Pt7Pd2 (P-31m)

The starting structure is a calculated one from the Alexandria database (agm005532466).

Method
r2SCAN: meta-GGA DFT (our DFT code), gave the structure
HSE06: hybrid DFT (our DFT code), at the r2SCAN geometry
PBEsol: plane-wave DFT (our DFT code), relaxed for itself
PET-OMat-S: machine-learned potential, relaxed for itself

Computing times, on virtual CPUs of a shared AMD EPYC server
Method | k-points | One run
r2SCAN (our DFT code) | 8×8×5 | 70 s on 1 CPU
r2SCAN (VASP) | 8×8×5 | not given
PBEsol (our DFT code) | 8×8×5 | 34 s on 1 CPU
MS-PBEl (VASP) | 8×8×5 | not given
r2SCAN+rVV10 (our DFT code) | 8×8×5 | 30 s on 1 CPU
HISS (our DFT code) | 8×8×5 | 3.8 min on 12 CPUs
HSE06 (our DFT code) | 8×8×5 | 91 s on 12 CPUs
PET-OMat-S | n/a | under 1 s on 1 CPU
PBEsol+DMFT (w2dynamics) | 8×8×6 | not given
One run is the wall time to compute the 9-atom cell from scratch, at fixed geometry with those k-points, plus any analysis of its bands, orbitals and charges, which differs between methods. DMFT's k-points and times are for primitive cells, which can have fewer atoms, and one run covers its bands and all the iterations of its loop.

HSE06 tends to make a metal's bands too wide and its moments too large, so a GGA is often nearer to measurement. The density of states is a broadened average over interpolated bands, and can be 20% or more from the value at the Fermi level itself.

Properties
Property | r2SCAN | HSE06 | PBEsol | PET-OMat-S
Formation energy (eV/atom) | −0.019 | n/a | −0.019 | −0.023
Volume per atom (Å³) | 15.18 | n/a | 14.90 | 15.52
Bulk modulus (GPa) | n/a | n/a | 272 | 227
Density of states at E_F (states/eV per atom) | 1.80 | 1.38 | 1.84 | n/a
Shear modulus (GPa) | n/a | n/a | 70 | 40
Debye temperature from elasticity (K) | n/a | n/a | 258 | 199
Highest phonon at Γ (cm⁻¹) | n/a | n/a | 198 | 183

It has no band gap in r2SCAN, and the states at the Fermi level are mainly Pt d and Pd d. It has none in HISS or HSE06 either. Dynamical mean-field theory (PBEsol+DMFT in w2dynamics; U = 5.1 eV and J = 0.7 eV on Pd d) describes the paramagnet at 600 K. Such results depend on U and J. The paramagnet is a Fermi liquid. It has a mass enhancement of 1.0 and no large unscreened d moment.

Stability
At 0 K, PBEsol finds no imaginary vibration at the zone centre.

Structure
data_Pt7Pd2
_symmetry_space_group_name_H-M 'P-31m'
_symmetry_Int_Tables_number 162
_cell_length_a 4.81
_cell_length_b 4.81
_cell_length_c 6.818
_cell_angle_alpha 90
_cell_angle_beta 90
_cell_angle_gamma 120
loop_
_atom_site_label
_atom_site_fract_x
_atom_site_fract_y
_atom_site_fract_z
Pd1 0.3333 0.6667 0
Pt1 0 0 0
Pt2 0 0.3331 0.3315